Relaxed structures: Cr2AlB2

In Cr2AlB2, a fraction x of the Al atoms was replaced by In. Every composition used one cell of 10 atoms with 2 of these sites, and the atoms and the lattice relaxed.

Cr2AlB2 (Cmmm), relaxed in LDA (VASP):
{"group": "Cmmm", "cell": {"a": 2.888, "b": 10.894, "c": 2.888}, "sites": [["Al", "2c", 0, 0.5, 0.5], ["B", "4j", 0, 0.2946, 0.5], ["Cr", "4i", 0, 0.1477, 0]]}

Cr2AlB2 (started in Cmmm), relaxed in OFR2 (VASP):
{"group": "P2/m", "cell": {"a": 2.908, "b": 2.908, "c": 5.678, "beta": 104.83}, "sites": [["Al", "1e", 0.5, 0.5, 0], ["B", "2n", 0.2953, 0.5, 0.5906], ["Cr", "2m", 0.148, 0, 0.2959]]}

Cr2AlB2 (Cmmm), relaxed in HSE06 (our DFT code):
{"group": "Cmmm", "cell": {"a": 2.89, "b": 10.959, "c": 2.885}, "sites": [["Al", "2c", 0, 0.5, 0.5], ["B", "4j", 0, 0.2957, 0.5], ["Cr", "4i", 0, 0.149, 0]]}

Cr4AlInB4 (C2/m), relaxed in PBEsol (our DFT code):
{"group": "C2/m", "cell": {"a": 5.851, "b": 5.876, "c": 5.933, "beta": 104.23}, "sites": [["Al", "2a", 0, 0, 0], ["B", "4i", 0.1011, 0, 0.4099], ["B", "4i", 0.1075, 0.5, 0.4232], ["Cr", "8j", 0.1728, 0.249, 0.6915], ["In", "2b", 0, 0.5, 0]]}

Cr4AlInB4 (C2/m), relaxed in LDA (VASP):
{"group": "C2/m", "cell": {"a": 5.821, "b": 5.851, "c": 5.88, "beta": 104.28}, "sites": [["Al", "2a", 0, 0, 0], ["B", "4i", 0.1012, 0, 0.4101], ["B", "4i", 0.1075, 0.5, 0.4234], ["Cr", "8j", 0.1731, 0.249, 0.6928], ["In", "2b", 0, 0.5, 0]]}

Cr4AlInB4 (C2/m), relaxed in OFR2 (VASP):
{"group": "C2/m", "cell": {"a": 5.865, "b": 5.897, "c": 5.928, "beta": 104.28}, "sites": [["Al", "2a", 0, 0, 0], ["B", "4i", 0.1006, 0, 0.4083], ["B", "4i", 0.1074, 0.5, 0.4224], ["Cr", "8j", 0.1731, 0.249, 0.6923], ["In", "2b", 0, 0.5, 0]]}

Cr4AlInB4 (C2/m), relaxed in HSE06 (our DFT code):
{"group": "C2/m", "cell": {"a": 5.836, "b": 5.864, "c": 5.918, "beta": 104.26}, "sites": [["Al", "2a", 0, 0, 0], ["B", "4i", 0.1006, 0, 0.4076], ["B", "4i", 0.1074, 0.5, 0.4227], ["Cr", "8j", 0.1726, 0.2486, 0.6906], ["In", "2b", 0, 0.5, 0]]}

Cr2InB2 (Cmmm), relaxed in LDA (VASP):
{"group": "Cmmm", "cell": {"a": 2.901, "b": 12.238, "c": 2.915}, "sites": [["B", "4j", 0, 0.2885, 0.5], ["Cr", "4i", 0, 0.1604, 0], ["In", "2c", 0, 0.5, 0.5]]}

Cr2InB2 (started in Cmmm), relaxed in OFR2 (VASP):
{"group": "P2/m", "cell": {"a": 2.924, "b": 2.936, "c": 6.364, "beta": 103.26}, "sites": [["B", "2n", 0.289, 0.5, 0.5782], ["Cr", "2m", 0.1613, 0, 0.3221], ["In", "1e", 0.5, 0.5, 0]]}
